Relaxed structures: Hf2VIn

In Hf2VIn, one V atom in 8 was replaced by Ti, Sn or Ta. All runs used one cell of 32 atoms, in which the atoms and the lattice relaxed.

Ti substituting for V in Hf2VIn (P4/mmm), 1 in 8, relaxed in r2SCAN:
{"group": "I4/mmm", "cell": {"a": 9.624, "c": 13.689}, "sites": [["Hf", "16n", 0, 0.2483, 0.3891], ["Hf", "16n", 0, 0.2563, 0.1119], ["In", "4d", 0, 0.5, 0.25], ["In", "4e", 0, 0, 0.2454], ["In", "8f", 0.25, 0.25, 0.25], ["Ti", "2a", 0, 0, 0], ["V", "2b", 0, 0, 0.5], ["V", "4c", 0, 0.5, 0], ["V", "8h", 0.2467, 0.2467, 0]]}

Ti substituting for V in Hf2VIn (P4/mmm), 1 in 8, relaxed in PBEsol:
{"group": "I4/mmm", "cell": {"a": 9.514, "c": 13.641}, "sites": [["Hf", "16n", 0, 0.2482, 0.3895], ["Hf", "16n", 0, 0.2562, 0.1112], ["In", "4d", 0, 0.5, 0.25], ["In", "4e", 0, 0, 0.2451], ["In", "8f", 0.25, 0.25, 0.25], ["Ti", "2a", 0, 0, 0], ["V", "2b", 0, 0, 0.5], ["V", "4c", 0, 0.5, 0], ["V", "8h", 0.2474, 0.2474, 0]]}

Sn substituting for V in Hf2VIn (P4/mmm), 1 in 8, spin-polarized, relaxed in r2SCAN:
{"group": "I4/mmm", "cell": {"a": 9.623, "c": 13.864}, "sites": [["Hf", "16n", 0, 0.2526, 0.3878], ["Hf", "16n", 0, 0.2541, 0.1181], ["In", "4d", 0, 0.5, 0.25], ["In", "4e", 0, 0, 0.2569], ["In", "8f", 0.25, 0.25, 0.25], ["Sn", "2a", 0, 0, 0], ["V", "2b", 0, 0, 0.5], ["V", "4c", 0, 0.5, 0], ["V", "8h", 0.2456, 0.2456, 0]]}

Sn substituting for V in Hf2VIn (P4/mmm), 1 in 8, spin-polarized, relaxed in PBEsol:
{"group": "I4/mmm", "cell": {"a": 9.509, "c": 13.707}, "sites": [["Hf", "16n", 0, 0.2505, 0.3904], ["Hf", "16n", 0, 0.2577, 0.1148], ["In", "4d", 0, 0.5, 0.25], ["In", "4e", 0, 0, 0.2533], ["In", "8f", 0.25, 0.25, 0.25], ["Sn", "2a", 0, 0, 0], ["V", "2b", 0, 0, 0.5], ["V", "4c", 0, 0.5, 0], ["V", "8h", 0.2485, 0.2485, 0]]}

Ta substituting for V in Hf2VIn (P4/mmm), 1 in 8, relaxed in r2SCAN:
{"group": "I4/mmm", "cell": {"a": 9.637, "c": 13.67}, "sites": [["Hf", "16n", 0, 0.2484, 0.3889], ["Hf", "16n", 0, 0.2553, 0.1119], ["In", "4d", 0, 0.5, 0.25], ["In", "4e", 0, 0, 0.2461], ["In", "8f", 0.25, 0.25, 0.25], ["Ta", "2a", 0, 0, 0], ["V", "2b", 0, 0, 0.5], ["V", "4c", 0, 0.5, 0], ["V", "8h", 0.2492, 0.2492, 0]]}

Ta substituting for V in Hf2VIn (P4/mmm), 1 in 8, relaxed in PBEsol:
{"group": "I4/mmm", "cell": {"a": 9.536, "c": 13.602}, "sites": [["Hf", "16n", 0, 0.2484, 0.3893], ["Hf", "16n", 0, 0.2555, 0.1115], ["In", "4d", 0, 0.5, 0.25], ["In", "4e", 0, 0, 0.2459], ["In", "8f", 0.25, 0.25, 0.25], ["Ta", "2a", 0, 0, 0], ["V", "2b", 0, 0, 0.5], ["V", "4c", 0, 0.5, 0], ["V", "8h", 0.2495, 0.2495, 0]]}
